Relaxed structures from a DFT study of interstitial O in Si (Fd-3m)

They can include metastable forms and reference structures, such as a clean host or a free molecule. Learned potentials proposed many of the starting structures, and made any amorphous part.

A periodic cell (OSi54, charge -2), relaxed in r2SCAN:
55
Lattice="8.1665 -8.1665 0 8.1665 0 8.1665 0 -8.1665 8.1665" pbc="T T T"
Si 7.487 -6.121 2.024
Si 4.765 -3.404 2.024
Si 2.158 -0.562 2.193
Si 8.844 -10.21 3.338
Si 6.126 -7.487 3.399
Si 3.4 -4.764 3.4
Si 7.5 -8.858 4.742
Si 2.028 -3.39 4.74
Si 4.763 -6.126 4.759
Si 10.168 -6.087 4.77
Si 7.501 -3.389 4.763
Si 4.796 -0.73 4.771
Si 8.857 -12.938 6.107
Si 6.118 -10.201 6.105
Si 11.576 -10.216 6.104
Si 3.396 -7.494 6.124
Si 8.844 -7.476 6.102
Si 6.129 -4.759 6.123
Si 12.931 -6.123 7.441
Si 7.481 -11.575 7.459
Si 4.755 -8.876 7.471
Si 10.217 -8.839 7.457
Si 2.013 -6.135 7.471
Si 7.514 -6.117 7.468
Si 4.771 -3.375 7.469
Si 10.194 -3.389 7.554
Si 7.492 -0.69 7.55
Si 6.112 -12.943 8.828
Si 11.548 -12.909 8.763
Si 8.846 -10.205 8.831
Si 6.144 -7.506 8.764
Si 11.584 -7.472 8.827
Si 8.893 -15.681 8.908
Si 14.318 -10.259 8.909
Si 3.375 -10.159 8.91
Si 8.794 -4.738 8.909
Si 4.761 -6.123 9.975
Si 10.211 -11.571 10.189
Si 7.48 -8.842 10.192
Si 12.928 -8.847 10.19
Si 10.207 -6.127 10.189
Si 7.36 -3.527 10.364
Si 8.831 -12.921 11.567
Si 6.133 -10.228 11.566
Si 11.561 -10.192 11.566
Si 8.866 -7.495 11.568
Si 11.831 -15.394 11.744
Si 14.022 -13.205 11.756
O 12.944 -14.314 12.66
Si 12.897 -11.524 12.94
Si 10.194 -8.863 12.93
Si 7.537 -6.157 12.942
Si 14.319 -15.681 14.302
Si 11.536 -12.894 14.312
Si 8.844 -10.207 14.341

A periodic cell (OSi54), relaxed in r2SCAN:
55
Lattice="8.1665 -8.1665 0 8.1665 0 8.1665 0 -8.1665 8.1665" pbc="T T T"
O 8.415 -7.043 1.766
Si 2.209 -0.845 1.954
Si 4.84 -3.478 2.052
Si 7.306 -5.947 2.293
Si 8.856 -10.185 3.34
Si 3.386 -4.763 3.402
Si 6.002 -7.458 3.486
Si 7.49 -8.818 4.702
Si 10.18 -6.132 4.702
Si 2.025 -3.378 4.728
Si 4.742 -0.661 4.728
Si 4.696 -6.101 4.821
Si 7.461 -3.332 4.824
Si 8.851 -12.936 6.086
Si 6.165 -10.215 6.068
Si 11.567 -10.204 6.103
Si 3.407 -7.521 6.125
Si 8.841 -7.482 6.095
Si 6.109 -4.75 6.143
Si 7.508 -11.571 7.449
Si 4.806 -8.878 7.447
Si 2.072 -6.123 7.415
Si 10.244 -3.447 7.446
Si 7.489 -0.71 7.418
Si 10.204 -8.842 7.45
Si 7.488 -6.126 7.462
Si 12.937 -6.148 7.451
Si 4.748 -3.386 7.489
Si 0.95 -7.748 8.634
Si 6.154 -12.957 8.803
Si 11.555 -12.943 8.836
Si 3.545 -10.35 8.797
Si 8.854 -10.208 8.825
Si 14.304 -10.194 8.837
Si 6.134 -7.497 8.824
Si 11.566 -7.489 8.824
Si 8.86 -4.773 8.824
Si 10.191 -11.574 10.193
Si 7.492 -8.854 10.184
Si 12.931 -8.829 10.189
Si 4.768 -6.135 10.173
Si 10.214 -6.129 10.187
Si 7.498 -3.406 10.171
Si 11.548 -15.663 11.506
Si 14.297 -12.935 11.531
Si 11.58 -10.219 11.539
Si 8.856 -7.497 11.55
Si 6.124 -10.191 11.568
Si 8.816 -12.811 11.657
Si 12.942 -11.58 12.896
Si 10.222 -8.859 12.898
Si 7.491 -6.128 12.888
Si 11.579 -12.974 14.234
Si 14.301 -15.656 14.253
Si 8.886 -10.213 14.292

A periodic cell (OSi54, charge -1, atomic moments summing to 0.5 μB), relaxed in r2SCAN:
55
Lattice="8.1665 -8.1665 0 8.1665 0 8.1665 0 -8.1665 8.1665" pbc="T T T"
Si 7.489 -6.123 2.033
Si 4.763 -3.402 2.033
Si 2.158 -0.562 2.201
Si 8.844 -10.21 3.335
Si 6.127 -7.488 3.398
Si 3.399 -4.763 3.398
Si 7.501 -8.86 4.744
Si 2.028 -3.389 4.743
Si 4.763 -6.127 4.76
Si 10.178 -6.077 4.788
Si 7.499 -3.389 4.773
Si 4.806 -0.717 4.788
Si 8.85 -12.934 6.099
Si 6.122 -10.208 6.097
Si 11.572 -10.208 6.097
Si 3.398 -7.492 6.119
Si 8.85 -7.48 6.095
Si 6.127 -4.761 6.117
Si 7.48 -11.576 7.467
Si 4.754 -8.882 7.469
Si 10.217 -8.838 7.465
Si 2.008 -6.136 7.469
Si 7.518 -6.116 7.466
Si 12.93 -6.122 7.457
Si 4.773 -3.369 7.466
Si 10.187 -3.383 7.57
Si 7.497 -0.696 7.566
Si 11.542 -12.904 8.744
Si 6.149 -7.512 8.747
Si 6.115 -12.94 8.83
Si 8.847 -10.205 8.825
Si 11.581 -7.476 8.83
Si 8.897 -15.679 8.906
Si 14.314 -10.264 8.906
Si 3.377 -10.156 8.907
Si 8.79 -4.741 8.906
Si 4.761 -6.123 9.951
Si 10.212 -11.572 10.188
Si 12.931 -8.85 10.199
Si 7.481 -8.841 10.19
Si 10.206 -6.126 10.197
Si 7.361 -3.527 10.37
Si 8.836 -12.918 11.558
Si 6.135 -10.22 11.557
Si 11.56 -10.2 11.558
Si 8.861 -7.498 11.559
Si 11.833 -15.389 11.715
Si 14.023 -13.208 11.724
O 12.944 -14.31 12.63
Si 10.195 -8.864 12.941
Si 12.888 -11.537 12.958
Si 7.528 -6.169 12.958
Si 14.325 -15.686 14.325
Si 11.529 -12.887 14.336
Si 8.843 -10.207 14.339

A periodic cell (OSi54), relaxed in r2SCAN:
55
Lattice="8.1665 -8.1665 0 8.1665 0 8.1665 0 -8.1665 8.1665" pbc="T T T"
Si 2.054 -0.679 2.039
Si 4.664 -3.286 2.068
Si 7.242 -5.856 2.257
Si 8.844 -10.204 3.399
Si 6.107 -7.502 3.432
Si 3.379 -4.739 3.413
Si 4.79 -6.091 4.726
Si 7.497 -8.846 4.767
Si 10.196 -6.117 4.773
Si 2.016 -3.394 4.782
Si 7.456 -3.353 4.786
Si 4.752 -0.629 4.79
Si 3.505 -7.519 6.02
Si 8.861 -12.963 6.145
Si 6.161 -10.244 6.125
Si 11.565 -10.198 6.13
Si 8.85 -7.486 6.137
Si 6.122 -4.751 6.138
Si 2.195 -6.16 7.34
Si 7.513 -0.758 7.408
Si 7.493 -11.605 7.516
Si 4.804 -8.857 7.451
Si 10.205 -8.849 7.496
Si 7.489 -6.117 7.481
Si 12.95 -6.118 7.519
Si 4.753 -3.396 7.491
Si 10.224 -3.419 7.467
Si 9.075 -15.821 8.569
Si 11.567 -12.958 8.834
Si 3.375 -10.16 8.812
Si 14.309 -10.206 8.838
Si 6.13 -7.485 8.842
Si 8.853 -4.758 8.845
Si 5.986 -12.792 8.903
Si 8.841 -10.214 8.858
Si 11.569 -7.483 8.855
O 8.143 -14.645 9.212
Si 10.189 -11.6 10.196
Si 7.484 -8.841 10.206
Si 12.94 -8.846 10.194
Si 4.772 -6.124 10.199
Si 10.211 -6.116 10.205
Si 7.49 -3.402 10.201
Si 11.581 -10.239 11.538
Si 11.561 -15.626 11.57
Si 14.302 -12.935 11.57
Si 6.099 -10.157 11.591
Si 8.854 -7.486 11.567
Si 8.832 -12.86 11.662
Si 12.94 -11.578 12.923
Si 10.233 -8.864 12.886
Si 7.498 -6.127 12.926
Si 14.32 -15.637 14.32
Si 11.595 -12.951 14.296
Si 8.883 -10.239 14.251

A periodic cell (OSi128), relaxed in r2SCAN:
129
Lattice="10.8887 -10.8887 0 10.8887 0 10.8887 0 -10.8887 10.8887" pbc="T T T"
O 11.065 -9.695 1.714
Si 2.189 -0.829 1.983
Si 7.481 -6.12 2.076
Si 4.819 -3.458 2.058
Si 9.993 -8.632 2.318
Si 11.583 -12.913 3.371
Si 6.102 -7.474 3.43
Si 3.401 -4.76 3.415
Si 8.724 -10.163 3.521
Si 10.211 -11.541 4.741
Si 12.902 -8.85 4.74
Si 4.747 -6.114 4.791
Si 2.034 -3.385 4.761
Si 7.475 -3.386 4.791
Si 4.746 -0.673 4.761
Si 7.408 -8.81 4.86
Si 10.171 -6.046 4.861
Si 11.577 -15.648 6.125
Si 8.872 -12.928 6.106
Si 14.285 -12.924 6.132
Si 11.561 -10.2 6.128
Si 3.402 -7.491 6.149
Si 6.116 -4.755 6.15
Si 6.104 -10.215 6.172
Si 8.825 -7.463 6.18
Si 10.215 -14.292 7.485
Si 7.509 -11.579 7.482
Si 12.924 -11.563 7.491
Si 4.769 -8.85 7.507
Si 15.652 -8.854 7.484
Si 10.205 -8.844 7.501
Si 2.038 -6.122 7.498
Si 7.466 -6.106 7.534
Si 12.94 -6.147 7.483
Si 4.754 -3.393 7.505
Si 10.211 -3.407 7.508
Si 7.483 -0.677 7.498
Si 8.866 -15.665 8.846
Si 6.163 -12.956 8.837
Si 3.445 -10.241 8.826
Si 11.573 -18.388 8.852
Si 14.286 -15.651 8.864
Si 11.568 -12.928 8.852
Si 17.012 -12.925 8.864
Si 8.849 -10.212 8.857
Si 14.289 -10.207 8.852
Si 6.11 -7.484 8.88
Si 11.572 -7.488 8.857
Si 8.845 -4.749 8.88
Si 2.1 -8.868 10.148
Si 10.219 -17.022 10.224
Si 7.507 -14.315 10.218
Si 12.927 -14.286 10.22
Si 4.807 -11.599 10.196
Si 10.21 -11.572 10.221
Si 15.647 -11.566 10.22
Si 7.488 -8.851 10.219
Si 18.382 -8.859 10.223
Si 12.932 -8.849 10.22
Si 4.745 -6.124 10.24
Si 10.211 -6.127 10.219
Si 15.675 -6.145 10.218
Si 7.485 -3.385 10.24
Si 12.959 -3.445 10.197
Si 10.228 -0.737 10.151
Si 0.929 -10.456 11.381
Si 3.517 -13.045 11.535
Si 14.272 -18.395 11.588
Si 8.815 -18.343 11.579
Si 6.153 -15.681 11.581
Si 17.011 -15.65 11.586
Si 11.568 -15.649 11.582
Si 8.85 -12.937 11.579
Si 14.292 -12.932 11.583
Si 19.755 -12.912 11.588
Si 6.132 -10.22 11.574
Si 11.573 -10.213 11.581
Si 17.009 -10.207 11.582
Si 8.852 -7.492 11.579
Si 14.298 -7.489 11.579
Si 11.58 -4.771 11.574
Si 12.906 -17.02 12.948
Si 10.208 -14.291 12.947
Si 15.652 -14.292 12.948
Si 7.489 -11.577 12.941
Si 12.933 -11.573 12.946
Si 18.38 -11.546 12.948
Si 4.767 -8.859 12.932
Si 10.213 -8.852 12.943
Si 15.652 -8.847 12.947
Si 7.489 -6.129 12.936
Si 12.938 -6.129 12.941
Si 10.219 -3.407 12.932
Si 14.274 -21.111 14.259
Si 17.017 -18.383 14.292
Si 14.29 -15.665 14.296
Si 19.744 -15.656 14.292
Si 8.835 -15.629 14.318
Si 6.121 -12.929 14.303
Si 11.573 -12.936 14.307
Si 17.025 -12.93 14.296
Si 8.851 -10.215 14.302
Si 14.296 -10.213 14.307
Si 11.576 -7.49 14.302
Si 11.523 -18.251 14.411
Si 15.656 -17.025 15.654
Si 12.932 -14.304 15.664
Si 18.386 -14.296 15.654
Si 10.211 -11.576 15.667
Si 15.665 -11.572 15.664
Si 7.487 -8.855 15.658
Si 12.937 -8.85 15.667
Si 10.216 -6.126 15.658
Si 17.009 -21.105 17.014
Si 14.288 -18.399 16.995
Si 19.743 -18.382 17.013
Si 17.026 -15.666 17.011
Si 8.852 -12.929 17.038
Si 14.309 -12.948 17.009
Si 11.579 -10.218 17.022
Si 11.576 -15.631 17.062
Si 18.385 -17.025 18.379
Si 15.669 -14.309 18.375
Si 12.949 -11.588 18.367
Si 10.214 -8.854 18.376
Si 19.748 -21.101 19.741
Si 17.025 -18.394 19.735
Si 14.316 -15.69 19.726
Si 11.601 -12.971 19.717

A periodic cell (OSi128), relaxed in r2SCAN:
129
Lattice="10.8887 -10.8887 0 10.8887 0 10.8887 0 -10.8887 10.8887" pbc="T T T"
Si 4.744 -3.37 2.034
Si 2.078 -0.711 2.03
Si 7.382 -6.013 2.081
Si 9.972 -8.585 2.247
Si 11.563 -12.924 3.391
Si 8.805 -10.202 3.449
Si 6.09 -7.46 3.418
Si 3.389 -4.738 3.398
Si 10.214 -11.559 4.762
Si 7.465 -8.816 4.774
Si 12.912 -8.839 4.767
Si 4.734 -6.098 4.773
Si 10.176 -6.058 4.815
Si 2.029 -3.389 4.767
Si 7.464 -3.359 4.779
Si 4.748 -0.654 4.769
Si 11.568 -15.652 6.131
Si 8.857 -12.934 6.118
Si 14.285 -12.919 6.128
Si 6.138 -10.199 6.099
Si 11.566 -10.204 6.135
Si 3.391 -7.477 6.13
Si 8.832 -7.466 6.143
Si 6.113 -4.745 6.13
Si 4.805 -8.837 7.432
Si 10.206 -14.296 7.49
Si 7.496 -11.56 7.462
Si 12.925 -11.566 7.494
Si 10.204 -8.836 7.484
Si 15.651 -8.835 7.495
Si 2.025 -6.129 7.503
Si 7.473 -6.104 7.496
Si 12.925 -6.12 7.472
Si 4.754 -3.391 7.493
Si 10.206 -3.404 7.46
Si 7.487 -0.652 7.507
Si 3.504 -10.245 8.74
Si 6.152 -12.94 8.822
Si 8.845 -10.203 8.841
Si 6.119 -7.483 8.844
Si 11.568 -7.477 8.843
Si 8.85 -4.748 8.845
Si 11.576 -18.408 8.868
Si 8.863 -15.674 8.857
Si 14.283 -15.651 8.852
Si 11.565 -12.932 8.852
Si 17.012 -12.919 8.852
Si 14.291 -10.204 8.851
Si 2.187 -8.895 10.069
Si 10.239 -0.774 10.119
Si 10.205 -17.039 10.242
Si 7.496 -14.295 10.197
Si 12.924 -14.292 10.214
Si 4.799 -11.58 10.18
Si 10.205 -11.563 10.204
Si 15.647 -11.567 10.213
Si 7.487 -8.84 10.199
Si 12.929 -8.839 10.204
Si 18.386 -8.835 10.242
Si 4.751 -6.13 10.209
Si 10.208 -6.117 10.2
Si 15.657 -6.12 10.205
Si 7.486 -3.392 10.208
Si 12.944 -3.42 10.188
Si 0.909 -10.398 11.299
Si 3.417 -12.934 11.538
Si 14.284 -18.404 11.557
Si 8.704 -18.237 11.628
Si 11.558 -15.65 11.577
Si 17.014 -15.656 11.559
Si 6.079 -15.595 11.562
Si 8.843 -12.925 11.565
Si 14.289 -12.933 11.574
Si 19.754 -12.928 11.562
Si 6.13 -10.206 11.56
Si 11.569 -10.203 11.566
Si 17.006 -10.2 11.573
Si 8.848 -7.48 11.564
Si 14.29 -7.477 11.566
Si 11.572 -4.76 11.562
O 10.868 -20.114 11.938
Si 12.905 -17.037 12.92
Si 10.2 -14.28 12.932
Si 15.655 -14.3 12.923
Si 7.483 -11.565 12.926
Si 12.929 -11.564 12.927
Si 18.385 -11.556 12.916
Si 4.771 -8.847 12.922
Si 10.208 -8.841 12.925
Si 15.647 -8.835 12.93
Si 7.486 -6.124 12.924
Si 12.932 -6.115 12.924
Si 10.21 -3.407 12.925
Si 14.279 -21.077 14.281
Si 17.019 -18.377 14.29
Si 14.289 -15.676 14.27
Si 19.74 -15.659 14.289
Si 8.822 -15.603 14.313
Si 6.103 -12.903 14.293
Si 11.569 -12.927 14.29
Si 17.03 -12.936 14.271
Si 8.847 -10.205 14.287
Si 14.293 -10.204 14.288
Si 11.572 -7.48 14.286
Si 11.54 -18.292 14.387
Si 15.654 -17.019 15.645
Si 12.936 -14.302 15.627
Si 18.382 -14.294 15.644
Si 10.208 -11.564 15.648
Si 15.672 -11.568 15.627
Si 12.933 -8.84 15.645
Si 7.489 -8.849 15.653
Si 10.213 -6.126 15.653
Si 17.009 -21.084 17.024
Si 14.29 -18.375 17.011
Si 19.74 -18.377 17.015
Si 17.023 -15.661 17.005
Si 11.569 -15.627 17.017
Si 8.84 -12.903 17.026
Si 14.311 -12.944 16.975
Si 11.576 -10.207 17.004
Si 12.954 -11.586 18.328
Si 18.381 -17.018 18.376
Si 15.664 -14.296 18.356
Si 10.217 -8.851 18.371
Si 17.027 -18.378 19.747
Si 14.304 -15.663 19.718
Si 11.602 -12.984 19.668
Si 19.761 -21.086 19.76

A periodic cell (OSi54), relaxed in HSE06:
55
Lattice="8.1665 -8.1665 0 8.1665 0 8.1665 0 -8.1665 8.1665" pbc="T T T"
O 8.406 -7.034 1.765
Si 4.827 -3.465 2.048
Si 2.201 -0.836 1.951
Si 7.303 -5.942 2.288
Si 8.862 -10.189 3.342
Si 3.39 -4.768 3.4
Si 6.009 -7.457 3.484
Si 7.491 -8.823 4.704
Si 10.184 -6.133 4.704
Si 2.03 -3.384 4.728
Si 4.747 -0.666 4.728
Si 4.704 -6.104 4.817
Si 7.466 -3.34 4.82
Si 8.856 -12.941 6.089
Si 6.164 -10.219 6.073
Si 11.565 -10.203 6.103
Si 3.411 -7.518 6.119
Si 8.843 -7.484 6.096
Si 6.108 -4.748 6.146
Si 4.805 -8.877 7.446
Si 2.081 -6.128 7.415
Si 10.242 -3.447 7.446
Si 7.493 -0.717 7.418
Si 7.508 -11.578 7.451
Si 10.204 -8.843 7.454
Si 7.489 -6.127 7.461
Si 12.941 -6.146 7.452
Si 4.746 -3.384 7.491
Si 0.937 -7.737 8.638
Si 6.143 -12.948 8.81
Si 11.556 -12.942 8.838
Si 3.532 -10.338 8.796
Si 8.849 -10.208 8.824
Si 14.303 -10.194 8.838
Si 6.135 -7.498 8.823
Si 11.571 -7.49 8.825
Si 8.857 -4.772 8.823
Si 10.19 -11.571 10.191
Si 7.492 -8.852 10.186
Si 12.931 -8.83 10.193
Si 4.769 -6.137 10.171
Si 10.215 -6.13 10.183
Si 7.498 -3.404 10.172
Si 11.552 -15.666 11.508
Si 14.299 -12.938 11.531
Si 11.578 -10.219 11.542
Si 8.855 -7.492 11.549
Si 6.129 -10.196 11.568
Si 8.817 -12.817 11.653
Si 12.944 -11.581 12.894
Si 10.219 -8.857 12.898
Si 7.49 -6.128 12.892
Si 11.582 -12.972 14.237
Si 14.303 -15.661 14.257
Si 8.883 -10.216 14.288

A periodic cell (OSi54, charge -2), relaxed in HSE06:
55
Lattice="8.1665 -8.1665 0 8.1665 0 8.1665 0 -8.1665 8.1665" pbc="T T T"
Si 7.493 -6.131 2.02
Si 4.757 -3.397 2.019
Si 2.166 -0.552 2.21
Si 8.844 -10.212 3.31
Si 6.13 -7.491 3.4
Si 3.396 -4.759 3.399
Si 7.511 -8.868 4.73
Si 2.019 -3.38 4.731
Si 4.763 -6.125 4.755
Si 10.169 -6.093 4.768
Si 7.502 -3.387 4.767
Si 4.791 -0.729 4.77
Si 8.861 -12.934 6.107
Si 6.122 -10.195 6.105
Si 11.573 -10.222 6.106
Si 3.397 -7.493 6.127
Si 8.838 -7.479 6.103
Si 6.13 -4.76 6.126
Si 12.931 -6.123 7.443
Si 7.479 -11.576 7.46
Si 4.748 -8.884 7.475
Si 10.217 -8.837 7.458
Si 2.006 -6.142 7.474
Si 7.521 -6.11 7.474
Si 4.779 -3.368 7.474
Si 10.201 -3.397 7.549
Si 7.485 -0.682 7.545
Si 6.112 -12.944 8.836
Si 11.546 -12.909 8.755
Si 8.848 -10.206 8.832
Si 6.143 -7.507 8.757
Si 11.584 -7.472 8.835
Si 8.898 -15.7 8.912
Si 14.337 -10.264 8.913
Si 3.354 -10.154 8.916
Si 8.789 -4.718 8.915
Si 4.762 -6.122 9.973
Si 10.214 -11.574 10.19
Si 12.937 -8.854 10.185
Si 7.479 -8.84 10.191
Si 10.201 -6.12 10.185
Si 7.35 -3.536 10.379
Si 8.828 -12.923 11.567
Si 6.131 -10.229 11.567
Si 11.562 -10.189 11.567
Si 8.867 -7.494 11.568
Si 11.837 -15.389 11.744
Si 14.019 -13.209 11.755
O 12.944 -14.312 12.657
Si 12.903 -11.524 12.938
Si 10.192 -8.864 12.934
Si 7.537 -6.152 12.94
Si 14.318 -15.68 14.298
Si 11.538 -12.896 14.307
Si 8.844 -10.207 14.351

A periodic cell (OSi54, charge -1, net moment 1 μB), relaxed in HSE06:
55
Lattice="8.1665 -8.1665 0 8.1665 0 8.1665 0 -8.1665 8.1665" pbc="T T T"
Si 7.494 -6.133 2.03
Si 4.755 -3.396 2.028
Si 2.166 -0.554 2.216
Si 8.844 -10.212 3.309
Si 6.131 -7.493 3.401
Si 3.395 -4.758 3.4
Si 7.512 -8.87 4.732
Si 2.018 -3.378 4.732
Si 4.763 -6.125 4.756
Si 10.179 -6.083 4.79
Si 7.5 -3.386 4.775
Si 4.8 -0.712 4.79
Si 8.855 -12.93 6.101
Si 6.126 -10.201 6.098
Si 11.569 -10.214 6.099
Si 3.399 -7.492 6.12
Si 8.842 -7.484 6.098
Si 6.128 -4.761 6.119
Si 7.478 -11.577 7.467
Si 4.745 -8.888 7.471
Si 10.218 -8.836 7.466
Si 2.002 -6.145 7.472
Si 7.524 -6.108 7.471
Si 12.931 -6.123 7.462
Si 4.781 -3.363 7.468
Si 10.192 -3.388 7.567
Si 7.493 -0.69 7.565
Si 11.539 -12.9 8.735
Si 6.15 -7.516 8.739
Si 6.116 -12.94 8.84
Si 8.848 -10.207 8.826
Si 11.58 -7.476 8.84
Si 8.903 -15.695 8.912
Si 14.331 -10.269 8.912
Si 3.36 -10.15 8.914
Si 8.786 -4.725 8.913
Si 4.761 -6.122 9.941
Si 10.213 -11.573 10.189
Si 12.94 -8.855 10.195
Si 7.481 -8.841 10.189
Si 10.201 -6.118 10.195
Si 7.353 -3.534 10.383
Si 8.835 -12.922 11.558
Si 6.131 -10.219 11.557
Si 11.565 -10.2 11.559
Si 8.861 -7.496 11.56
Si 11.837 -15.382 11.707
Si 14.02 -13.211 11.715
O 12.944 -14.308 12.618
Si 10.194 -8.867 12.943
Si 12.894 -11.54 12.961
Si 7.525 -6.164 12.961
Si 14.326 -15.687 14.326
Si 11.529 -12.889 14.335
Si 8.843 -10.207 14.348

A periodic cell (OSi54), relaxed in DD-RSH-CAM:
55
Lattice="8.1665 -8.1665 0 8.1665 0 8.1665 0 -8.1665 8.1665" pbc="T T T"
O 8.399 -7.026 1.756
Si 2.198 -0.836 1.948
Si 4.83 -3.465 2.045
Si 7.315 -5.955 2.274
Si 8.862 -10.192 3.341
Si 3.39 -4.763 3.401
Si 6.015 -7.454 3.485
Si 7.497 -8.823 4.705
Si 10.186 -6.136 4.702
Si 2.028 -3.383 4.73
Si 4.745 -0.665 4.732
Si 4.702 -6.104 4.815
Si 7.465 -3.335 4.818
Si 8.853 -12.938 6.09
Si 6.165 -10.22 6.067
Si 11.568 -10.208 6.106
Si 3.411 -7.518 6.122
Si 8.844 -7.481 6.098
Si 6.111 -4.75 6.143
Si 4.808 -8.88 7.444
Si 2.076 -6.127 7.415
Si 10.242 -3.445 7.443
Si 7.488 -0.712 7.422
Si 7.508 -11.573 7.452
Si 10.205 -8.845 7.451
Si 7.488 -6.127 7.462
Si 12.937 -6.149 7.452
Si 4.752 -3.387 7.491
Si 9.087 -15.889 8.655
Si 6.146 -12.952 8.807
Si 11.556 -12.942 8.837
Si 3.531 -10.337 8.795
Si 8.855 -10.209 8.827
Si 14.303 -10.195 8.844
Si 6.131 -7.497 8.824
Si 11.565 -7.491 8.826
Si 8.86 -4.773 8.822
Si 10.191 -11.575 10.195
Si 7.49 -8.855 10.181
Si 12.932 -8.826 10.194
Si 4.769 -6.133 10.172
Si 10.215 -6.128 10.185
Si 7.5 -3.41 10.173
Si 11.555 -15.668 11.506
Si 14.299 -12.937 11.536
Si 11.579 -10.218 11.541
Si 8.856 -7.498 11.546
Si 6.125 -10.192 11.567
Si 8.814 -12.821 11.654
Si 12.94 -11.582 12.894
Si 10.221 -8.857 12.898
Si 7.495 -6.131 12.89
Si 11.58 -12.975 14.237
Si 14.302 -15.659 14.256
Si 8.881 -10.212 14.291

A periodic cell (OSi54, charge -2), relaxed in DD-RSH-CAM:
55
Lattice="8.1665 -8.1665 0 8.1665 0 8.1665 0 -8.1665 8.1665" pbc="T T T"
Si 7.489 -6.128 2.019
Si 4.759 -3.401 2.019
Si 2.177 -0.541 2.218
Si 8.845 -10.211 3.312
Si 6.127 -7.488 3.402
Si 3.398 -4.763 3.401
Si 7.507 -8.865 4.73
Si 2.022 -3.384 4.731
Si 4.762 -6.126 4.758
Si 10.166 -6.088 4.771
Si 7.501 -3.388 4.763
Si 4.796 -0.73 4.772
Si 8.857 -12.933 6.105
Si 6.123 -10.199 6.103
Si 11.571 -10.217 6.103
Si 3.396 -7.494 6.125
Si 8.842 -7.481 6.1
Si 6.129 -4.76 6.123
Si 12.931 -6.123 7.438
Si 7.479 -11.575 7.459
Si 4.751 -8.884 7.468
Si 10.216 -8.838 7.458
Si 2.007 -6.139 7.467
Si 7.52 -6.114 7.466
Si 4.776 -3.369 7.466
Si 10.193 -3.389 7.56
Si 7.494 -0.692 7.556
Si 6.111 -12.944 8.83
Si 11.541 -12.905 8.751
Si 8.847 -10.207 8.832
Si 6.149 -7.513 8.752
Si 11.585 -7.472 8.829
Si 8.902 -15.691 8.915
Si 14.326 -10.269 8.915
Si 3.363 -10.15 8.919
Si 8.785 -4.729 8.917
Si 4.763 -6.123 9.953
Si 10.213 -11.573 10.189
Si 7.481 -8.842 10.19
Si 12.935 -8.849 10.186
Si 10.206 -6.123 10.184
Si 7.341 -3.546 10.385
Si 8.827 -12.923 11.564
Si 6.132 -10.23 11.563
Si 11.562 -10.189 11.564
Si 8.867 -7.495 11.565
Si 11.87 -15.354 11.77
Si 13.99 -13.237 11.776
O 12.943 -14.305 12.647
Si 12.899 -11.523 12.939
Si 10.193 -8.864 12.93
Si 7.537 -6.157 12.94
Si 14.326 -15.688 14.308
Si 11.53 -12.887 14.316
Si 8.844 -10.208 14.345

A periodic cell (OSi54, charge -1, net moment 1 μB), relaxed in DD-RSH-CAM:
55
Lattice="8.1665 -8.1665 0 8.1665 0 8.1665 0 -8.1665 8.1665" pbc="T T T"
Si 7.491 -6.13 2.031
Si 4.758 -3.397 2.031
Si 2.179 -0.54 2.228
Si 8.845 -10.212 3.307
Si 6.129 -7.491 3.402
Si 3.396 -4.76 3.401
Si 7.511 -8.869 4.734
Si 2.02 -3.38 4.735
Si 4.761 -6.126 4.758
Si 10.178 -6.079 4.791
Si 7.5 -3.386 4.772
Si 4.804 -0.711 4.792
Si 8.849 -12.93 6.097
Si 6.126 -10.206 6.095
Si 11.568 -10.208 6.096
Si 3.398 -7.493 6.118
Si 8.847 -7.485 6.095
Si 6.128 -4.761 6.116
Si 7.479 -11.575 7.468
Si 4.748 -8.889 7.465
Si 10.216 -8.838 7.466
Si 2.001 -6.141 7.464
Si 7.524 -6.112 7.463
Si 12.932 -6.124 7.459
Si 4.777 -3.364 7.461
Si 10.186 -3.381 7.581
Si 7.505 -0.703 7.58
Si 11.533 -12.895 8.728
Si 6.156 -7.522 8.731
Si 6.115 -12.94 8.835
Si 8.847 -10.207 8.828
Si 11.58 -7.476 8.835
Si 8.909 -15.687 8.915
Si 14.321 -10.276 8.915
Si 3.367 -10.144 8.917
Si 8.781 -4.734 8.915
Si 4.762 -6.122 9.913
Si 10.213 -11.573 10.189
Si 12.936 -8.853 10.198
Si 7.481 -8.842 10.19
Si 10.203 -6.122 10.196
Si 7.342 -3.548 10.393
Si 8.835 -12.921 11.558
Si 6.131 -10.218 11.558
Si 11.562 -10.2 11.559
Si 8.859 -7.496 11.56
Si 11.871 -15.346 11.73
Si 13.988 -13.241 11.732
O 12.94 -14.3 12.584
Si 10.193 -8.866 12.94
Si 12.892 -11.539 12.96
Si 7.522 -6.167 12.962
Si 14.339 -15.701 14.34
Si 11.522 -12.88 14.343
Si 8.845 -10.209 14.343
